Relaxed structures: GaAlSb2

In GaAlSb2, a fraction x of the Sb atoms was replaced by As. Every composition used one cell of 8 atoms with 4 of these sites, and the atoms and the lattice relaxed.

GaAlSb2 (Cm), relaxed in PBE:
{"group": "Cm", "cell": {"a": 7.61, "b": 4.401, "c": 7.608, "beta": 109.31}, "sites": [["Al", "2a", 0.4996, 0.5, 0.9995], ["Ga", "2a", 0.0001, 0.5, 0.5003], ["Sb", "2a", 0.125, 0.5, 0.8752], ["Sb", "2a", 0.1253, 0, 0.375]]}

GaAlAs2 (Cm), relaxed in PBE:
{"group": "Cm", "cell": {"a": 7.021, "b": 4.059, "c": 7.019, "beta": 109.36}, "sites": [["Al", "2a", 0.4996, 0.5, 0.9993], ["As", "2a", 0.1248, 0, 0.3738], ["As", "2a", 0.1254, 0.5, 0.8764], ["Ga", "2a", 0.0002, 0.5, 0.5005]]}
